Relaxed structures: TiMo2TaS8

A uniaxial stress strained TiMo2TaS8 along [1-100]. Positive strain is tensile. The atoms and the rest of the lattice relaxed, so that the only stress is the imposed one.

TiMo2TaS8 (P-6m2), relaxed in r2SCAN+D3(BJ) (VASP):
{"group": "P-6m2", "cell": {"a": 3.246, "c": 24.397}, "sites": [["Mo", "2h", "1/3", "2/3", 0.2513], ["S", "2h", "1/3", "2/3", 0.0646], ["S", "2h", "1/3", "2/3", 0.4379], ["S", "2i", "2/3", "1/3", 0.1886], ["S", "2i", "2/3", "1/3", 0.3139], ["Ta", "1e", "2/3", "1/3", 0], ["Ti", "1f", "2/3", "1/3", 0.5]]}

TiMo2TaS8 (P-6m2), relaxed in rev-vdW-DF2 (VASP):
{"group": "P-6m2", "cell": {"a": 3.242, "c": 24.351}, "sites": [["Mo", "2h", "1/3", "2/3", 0.2515], ["S", "2h", "1/3", "2/3", 0.0654], ["S", "2h", "1/3", "2/3", 0.4373], ["S", "2i", "2/3", "1/3", 0.1881], ["S", "2i", "2/3", "1/3", 0.3148], ["Ta", "1e", "2/3", "1/3", 0], ["Ti", "1f", "2/3", "1/3", 0.5]]}

TiMo2TaS8 (P-6m2), -0.8% uniaxial strain along [1-100], relaxed in r2SCAN+D3(BJ) (VASP):
{"group": "Amm2", "cell": {"a": 24.419, "b": 3.254, "c": 5.577}, "sites": [["Mo", "4c", 0.2512, 0, 0.3338], ["S", "4c", 0.0646, 0, 0.332], ["S", "4c", 0.1885, 0, 0.6677], ["S", "4c", 0.3139, 0, 0.6677], ["S", "4c", 0.4379, 0, 0.3323], ["Ta", "2a", 0, 0, 0.666], ["Ti", "2b", 0.5, 0, 0.6669]]}

TiMo2TaS8 (P-6m2), -0.8% uniaxial strain along [1-100], relaxed in rev-vdW-DF2 (VASP):
{"group": "Amm2", "cell": {"a": 24.376, "b": 3.251, "c": 5.571}, "sites": [["Mo", "4c", 0.2515, 0, 0.3336], ["S", "4c", 0.0655, 0, 0.3324], ["S", "4c", 0.1881, 0, 0.6676], ["S", "4c", 0.3148, 0, 0.6676], ["S", "4c", 0.4373, 0, 0.3322], ["Ta", "2a", 0, 0, 0.6664], ["Ti", "2b", 0.5, 0, 0.667]]}

TiMo2TaS8 (P-6m2), +0.8% uniaxial strain along [1-100], relaxed in r2SCAN+D3(BJ) (VASP):
{"group": "Amm2", "cell": {"a": 24.376, "b": 3.238, "c": 5.667}, "sites": [["Mo", "4c", 0.2514, 0, 0.667], ["S", "4c", 0.0645, 0, 0.6659], ["S", "4c", 0.1888, 0, 0.3342], ["S", "4c", 0.3139, 0, 0.3342], ["S", "4c", 0.438, 0, 0.6654], ["Ta", "2a", 0, 0, 0.3332], ["Ti", "2b", 0.5, 0, 0.3333]]}

TiMo2TaS8 (P-6m2), +0.8% uniaxial strain along [1-100], relaxed in rev-vdW-DF2 (VASP):
{"group": "Amm2", "cell": {"a": 24.327, "b": 3.235, "c": 5.661}, "sites": [["Mo", "4c", 0.2515, 0, 0.667], ["S", "4c", 0.0654, 0, 0.6656], ["S", "4c", 0.1882, 0, 0.3342], ["S", "4c", 0.3148, 0, 0.3342], ["S", "4c", 0.4373, 0, 0.6655], ["Ta", "2a", 0, 0, 0.333], ["Ti", "2b", 0.5, 0, 0.3337]]}

TiMo2TaS8 (P-6m2), +1.6% uniaxial strain along [1-100], relaxed in r2SCAN+D3(BJ) (VASP):
{"group": "Amm2", "cell": {"a": 24.354, "b": 3.231, "c": 5.712}, "sites": [["Mo", "4c", 0.2514, 0, 0.6677], ["S", "4c", 0.0644, 0, 0.6648], ["S", "4c", 0.1888, 0, 0.3353], ["S", "4c", 0.3138, 0, 0.3353], ["S", "4c", 0.438, 0, 0.6641], ["Ta", "2a", 0, 0, 0.3327], ["Ti", "2b", 0.5, 0, 0.3331]]}

TiMo2TaS8 (P-6m2), +1.6% uniaxial strain along [1-100], relaxed in rev-vdW-DF2 (VASP):
{"group": "Amm2", "cell": {"a": 24.302, "b": 3.227, "c": 5.706}, "sites": [["Mo", "4c", 0.2516, 0, 0.6674], ["S", "4c", 0.0653, 0, 0.6645], ["S", "4c", 0.1883, 0, 0.3352], ["S", "4c", 0.3148, 0, 0.3352], ["S", "4c", 0.4374, 0, 0.6645], ["Ta", "2a", 0, 0, 0.3326], ["Ti", "2b", 0.5, 0, 0.3339]]}

TiMo2TaS8 (P-6m2), +1.6% uniaxial strain along [1-100], other dimensions held, relaxed in r2SCAN+D3(BJ) (VASP):
{"group": "Amm2", "cell": {"a": 24.399, "b": 3.246, "c": 5.712}, "sites": [["Mo", "4c", 0.2513, 0, 0.6668], ["S", "4c", 0.0642, 0, 0.6665], ["S", "4c", 0.189, 0, 0.3342], ["S", "4c", 0.3136, 0, 0.3342], ["S", "4c", 0.4382, 0, 0.6646], ["Ta", "2a", 0, 0, 0.3341], ["Ti", "2b", 0.5, 0, 0.333]]}

TiMo2TaS8 (P-6m2), +1.6% uniaxial strain along [1-100], other dimensions held, relaxed in rev-vdW-DF2 (VASP):
{"group": "Amm2", "cell": {"a": 24.352, "b": 3.242, "c": 5.706}, "sites": [["Mo", "4c", 0.2516, 0, 0.6672], ["S", "4c", 0.0651, 0, 0.665], ["S", "4c", 0.1886, 0, 0.3347], ["S", "4c", 0.3146, 0, 0.3347], ["S", "4c", 0.4376, 0, 0.6651], ["Ta", "2a", 0, 0, 0.3328], ["Ti", "2b", 0.5, 0, 0.3339]]}
